Relaxed structures: WAl5

One point defect at a time was put into WAl5: Al vacancy (site 2 of 3); W vacancy; Al-on-W antisite. The perfect cell has 36 atoms. Its lattice was held, and the atoms relaxed.

WAl5 (P6322), relaxed in PBE (VASP):
{"group": "P6_322", "cell": {"a": 4.91, "c": 8.888}, "sites": [["Al", "2b", 0, 0, 0.25], ["Al", "2d", "1/3", "2/3", 0.75], ["Al", "6g", 0, 0.3383, 0.5], ["W", "2c", "1/3", "2/3", 0.25]]}

A neutral Al vacancy (site 2 of 3) in WAl5 (P6322), 36-atom cell, relaxed in PBE (VASP):
{"group": "P321", "cell": {"a": 8.504, "c": 8.888}, "sites": [["Al", "2d", "1/3", "2/3", 0.9987], ["Al", "3e", 0, 0.3186, 0], ["Al", "3f", 0, 0.3291, 0.5], ["Al", "3f", 0, 0.6662, 0.5], ["Al", "6g", 0.103, 0.8854, 0.7571], ["Al", "6g", 0.1122, 0.5523, 0.7493], ["Al", "6g", 0.2211, 0.7752, 0.2481], ["W", "1b", 0, 0, 0.5], ["W", "2d", "1/3", "2/3", 0.4984], ["W", "3e", 0, 0.6494, 0]]}

A neutral W vacancy in WAl5 (P6322), 36-atom cell, relaxed in PBE (VASP):
{"group": "P321", "cell": {"a": 8.504, "c": 8.888}, "sites": [["Al", "1a", 0, 0, 0], ["Al", "2d", "1/3", "2/3", 0.0041], ["Al", "3e", 0, 0.3301, 0], ["Al", "3f", 0, 0.3382, 0.5], ["Al", "3f", 0, 0.6629, 0.5], ["Al", "6g", 0.1026, 0.887, 0.7475], ["Al", "6g", 0.1145, 0.5597, 0.7529], ["Al", "6g", 0.2163, 0.776, 0.253], ["W", "2d", "1/3", "2/3", 0.5016], ["W", "3e", 0, 0.6613, 0]]}

A neutral Al-on-W antisite in WAl5 (P6322), 36-atom cell, relaxed in PBE (VASP):
{"group": "P321", "cell": {"a": 8.504, "c": 8.888}, "sites": [["Al", "1a", 0, 0, 0], ["Al", "1b", 0, 0, 0.5], ["Al", "2d", "1/3", "2/3", 0.0038], ["Al", "3e", 0, 0.3324, 0], ["Al", "3f", 0, 0.3415, 0.5], ["Al", "3f", 0, 0.663, 0.5], ["Al", "6g", 0.1063, 0.8847, 0.7522], ["Al", "6g", 0.1149, 0.5599, 0.7535], ["Al", "6g", 0.2182, 0.7763, 0.2524], ["W", "2d", "1/3", "2/3", 0.5024], ["W", "3e", 0, 0.6645, 0]]}
